Tetragonal Au3ZnGa2 from first principles

This crystal was derived from Ir3ZnGa2 (P4/mmm) by replacing Ir by Au.

Structure relaxed by r2SCAN in a DFT program. Relaxed separately: the hybrid HSE06.

Computing times, on virtual CPUs of a shared Intel Xeon server
Method | k-points | One run
r2SCAN | 12×12×4 | 3.1 min on 1 CPU
r2SCAN+SOC | 12×12×4 | 2.5 min on 2 CPUs
HSE06 | 10×10×3 | 1.9 min on 4 CPUs
HSE12s | 10×10×3 | 2.4 min on 4 CPUs
One run is the wall time to compute the 6-atom cell from scratch, at fixed geometry with those k-points, plus any analysis of its bands, orbitals and charges, which differs between methods.

A machine-learned potential finds that this structure, once disturbed, distorts and gains at least 63 meV per atom. The plasma energy is the unscreened one, from the bands' slopes on the Fermi surface, which was sampled on a fine grid of its own, and not on the k-mesh. It is not the plasmon's energy, which is shifted by transitions between bands. Among metals that have been measured, Drude fits to optical data mostly come within 10% of such values for simple and noble metals. They are up to about 40% lower for transition metals and their compounds, and lower still for strongly correlated ones. The mean over directions is a root mean square. Spin-orbit coupling can matter with Au: in tests on metals with 5d elements, it lowered the plasma energy by 5% typically and 17% at most. The product ρλ of resistivity and mean free path follows from the Fermi surface alone, which was sampled on a fine grid of its own, and not on the k-mesh. It assumes one mean free path λ for all electrons, and gives neither ρ nor λ by itself. The smaller it is, the less resistivity a thin film's or wire's surfaces add. As a guide to real films it is rough: among metals that have been measured, fits to resistivity against thickness match it for some, and are larger for most, at times tenfold. The mean over directions is a harmonic one. Spin-orbit coupling can matter with Au: in tests on W and Pt, it raised ρλ by 10 to 25%. HSE06 tends to make a metal's bands too wide and its moments too large, so a GGA is often nearer to measurement.

{"space_group": "P4/mmm (No. 123)", "abc_angstrom": [3.455, 3.455, 8.445], "angles": [90, 90, 90], "sites": [["Zn", "1d", 0.5, 0.5, 0.5], ["Ga", "2h", 0.5, 0.5, 0.169], ["Au", "1a", 0, 0, 0], ["Au", "2g", 0, 0, 0.3366]]}

Formation energy (eV/atom): r2SCAN gives −0.087, HSE06 gives −0.129
Volume per atom (Å³): r2SCAN gives 16.80, HSE06 gives 16.98
Drude plasma energy (mean over directions), in eV: r2SCAN gives 7.44
Resistivity times mean free path, ρλ (mean over directions), in 10⁻¹⁶ Ω m²: r2SCAN gives 10.9

It has no band gap in r2SCAN. It has none in HSE06 or HSE12s either.

At 0 K, PBEsol in a DFT program finds no imaginary vibration at the zone centre, though the machine-learned potential MACE-MPA-0 finds almost no stiffness against one strain.